Relaxed structures: WMo3N2

Biaxial strain was applied to WMo3N2 in the (001) plane. Positive strain is tensile. Indices refer to the conventional cell of the ordered crystal (Imm2). On the tetragonal axes of the simpler crystal in which Mo and W aren't told apart, (001) is of the type {001}. The atoms and the rest of the lattice relaxed, so that the only stress is the imposed one.

WMo3N2 (Imm2), -1.5% biaxial strain in the (001) plane, relaxed in PBEsol (VASP):
{"group": "Imm2", "cell": {"a": 4.118, "b": 4.145, "c": 8.284}, "sites": [["Mo", "2a", 0, 0, 0.7432], ["Mo", "2b", 0, 0.5, 0.0214], ["Mo", "2b", 0, 0.5, 0.5051], ["N", "2a", 0, 0, 0.4853], ["N", "2b", 0, 0.5, 0.7648], ["W", "2a", 0, 0, 0.2302]]}

WMo3N2 (Imm2), +1.5% biaxial strain in the (001) plane, relaxed in PBEsol (VASP):
{"group": "Imm2", "cell": {"a": 4.243, "b": 4.271, "c": 7.927}, "sites": [["Mo", "2a", 0, 0, 0.7552], ["Mo", "2b", 0, 0.5, 0.0185], ["Mo", "2b", 0, 0.5, 0.493], ["N", "2a", 0, 0, 0.4934], ["N", "2b", 0, 0.5, 0.7565], ["W", "2a", 0, 0, 0.2333]]}

WMo3N2 (Imm2), +3% biaxial strain in the (001) plane, relaxed in PBEsol (VASP):
{"group": "Imm2", "cell": {"a": 4.306, "b": 4.334, "c": 7.763}, "sites": [["Mo", "2a", 0, 0, 0.7634], ["Mo", "2b", 0, 0.5, 0.0177], ["Mo", "2b", 0, 0.5, 0.4849], ["N", "2a", 0, 0, 0.4984], ["N", "2b", 0, 0.5, 0.7514], ["W", "2a", 0, 0, 0.2342]]}

WMo3N2 (Imm2), +3% biaxial strain in the (001) plane, other dimensions held, relaxed in PBEsol (VASP):
{"group": "Imm2", "cell": {"a": 4.306, "b": 4.334, "c": 8.123}, "sites": [["Mo", "2a", 0, 0, 0.748], ["Mo", "2b", 0, 0.5, 0.0199], ["Mo", "2b", 0, 0.5, 0.5002], ["N", "2a", 0, 0, 0.4896], ["N", "2b", 0, 0.5, 0.76], ["W", "2a", 0, 0, 0.2322]]}
